Relaxed structures: Bi2S3

In a sheet of Bi2S3, every Bi atom was replaced by Ga, In or Sb. Each began in the structure of Bi2S3, and the atoms and the in-plane lattice relaxed within its symmetry.

A sheet of Ga2S3, unstable to distortion according to a learned potential, relaxed in PBE (VASP):
5
Lattice="3.5656 0 0 -1.7828 3.0879 0 0 0 18.6921" pbc="T T F"
S 1.783 1.029 6.483
Ga 0 2.059 7.631
S 0 0 9.346
Ga 1.783 1.029 11.061
S 0 2.059 12.209

A sheet of In2S3, unstable to distortion according to a learned potential, relaxed in PBE (VASP):
5
Lattice="3.8443 0 0 -1.9221 3.3292 0 0 0 19.1081" pbc="T T F"
S 1.922 1.11 6.522
In 0 2.219 7.752
S 0 0 9.554
In 1.922 1.11 11.356
S 0 2.22 12.586
